Tetragonal TiRh4Zn2Ga from first principles

TiRh4Zn2Ga was built from TiRh4Zn2Al (P4/mmm) by replacing Al by Ga.

Method
Structure relaxed by r2SCAN in our DFT code. Relaxed separately: PBEsol (our DFT code).

Computing times, on virtual CPUs of a shared AMD EPYC server
Method | k-points | One run
r2SCAN (our DFT code) | 10×10×7 | 59 s on 1 CPU
PBEsol (our DFT code) | 10×10×7 | 41 s on 1 CPU
MS-PBEl (VASP) | 10×10×7 | not given
r2SCAN+D3(BJ) (our DFT code) | 10×10×7 | 42 s on 1 CPU
HSE06 (our DFT code) | 8×8×6 | 46 s on 8 CPUs
PBEsol+DMFT (w2dynamics) | 10×10×8 | not given
One run is the wall time to compute the 8-atom cell from scratch, at fixed geometry with those k-points, plus any analysis of its bands, orbitals and charges, which differs between methods. DMFT's k-points and times are for primitive cells, which can have fewer atoms, and one run covers its bands and all the iterations of its loop.

The resistivity is only the part that phonons cause in a perfect, ordered crystal, by the Boltzmann equation with harmonic phonons and no thermal expansion. In tests, half of 74 compounds measured 1.1 to 2 times r2SCAN's value, or 1.2 to 2.1 times PBEsol's, in part from their defects. A quarter measured more, carbides often several times as much, and a few about a third less than was computed. The mean over directions is the inverse of the mean conductivity, and is near a polycrystal's value.

Structure
The crystal is tetragonal (P4/mmm). Its primitive cell in JSON:
{"lattice_angstrom": [[4.2352, 0.0, 0.0], [0.0, 4.2352, 0.0], [0.0, 0.0, 6.0494]], "species": ["Ga", "Ti", "Zn", "Zn", "Rh", "Rh", "Rh", "Rh"], "fractional": [[0.5, 0.5, 0.5], [0.0, 0.0, 0.0], [0.0, 0.0, 0.5], [0.5, 0.5, 0.0], [0.0, 0.5, 0.2535], [0.0, 0.5, 0.7465], [0.5, 0.0, 0.2535], [0.5, 0.0, 0.7465]]}

Stability
At 0 K, r2SCAN finds no imaginary vibration in a supercell of 144 atoms.

Properties
Property | Method and value
Formation energy (eV/atom) | r2SCAN gives −0.783, PBEsol gives −0.722
Volume per atom (Å³) | r2SCAN gives 13.56, PBEsol gives 13.39
Resistivity from phonons at 300 K (mean over directions), in μΩ cm | r2SCAN gives 7.55, PBEsol gives 7.89
Bulk modulus (GPa) | PBEsol gives 214

It has no band gap in r2SCAN. It has none in HSE06 either. Dynamical mean-field theory (PBEsol+DMFT in w2dynamics; U = 4.5 eV and J = 0.67 eV on Rh d; U = 3.7 eV and J = 0.57 eV on Ti d) describes the paramagnet at 600 K. Such results depend on U and J. The paramagnet is a Fermi liquid. It has a mass enhancement of 1.1 and no large unscreened d moment.